Monoclinic RbScGeBr2Cl4 from first principles

This crystal was built from RbScGeCl6 (P312) by replacing 33.3% of the Cl by Br in an ordered pattern.

We optimised the atoms and lattice with plane-wave r2SCAN, keeping the symmetry. We then ran the hybrid HSE06 on the result. For comparison we relaxed it with PBEsol.

Computing times, on virtual CPUs of a shared AMD EPYC server
Method | k-points | One run
r2SCAN | 5×5×4 | 89 s on 1 CPU
PBEsol | 5×5×4 | 49 s on 1 CPU
HSE06 | 3×3×2 | 58 s on 1 CPU
One run is the wall time to compute the 9-atom cell from scratch, at fixed geometry with those k-points, plus any analysis of its bands, orbitals and charges, which differs between methods.

The formation energy's elemental references include the Br2 molecule.

Band gap (eV): r2SCAN gives 3.26, HSE06 gives 4.16, PBEsol gives 2.93
Formation energy (eV/atom): r2SCAN gives −1.821, PBEsol gives −1.669
Volume per atom (Å³): r2SCAN gives 32.91, PBEsol gives 32.09
Mean static permittivity: PBEsol gives 10.7
Bulk modulus (GPa): PBEsol gives 15
Long-wavelength refractive index: r2SCAN gives 1.79, PBEsol gives 1.86

In r2SCAN the gap is nearly direct; the valence edge is mainly Cl p, Br p and Ge s; the conduction edge is mainly Sc d.

At 0 K, r2SCAN finds a vibration that is very soft or unstable, though PBEsol finds no imaginary vibration at the zone centre.

{"space_group": "C2 (No. 5)", "abc_angstrom": [6.953, 11.646, 7.331], "angles": [90, 93.73, 90], "sites": [["Cl", "4c", 0.188, 0.1852, 0.6889], ["Br", "4c", 0.2861, 0.3167, 0.2726], ["Cl", "4c", 0.1469, 0.4869, 0.6916], ["Sc", "2b", 0, 0.3294, 0.5], ["Ge", "2b", 0, 0.665, 0.5], ["Rb", "2a", 0, 0.0281, 0]]}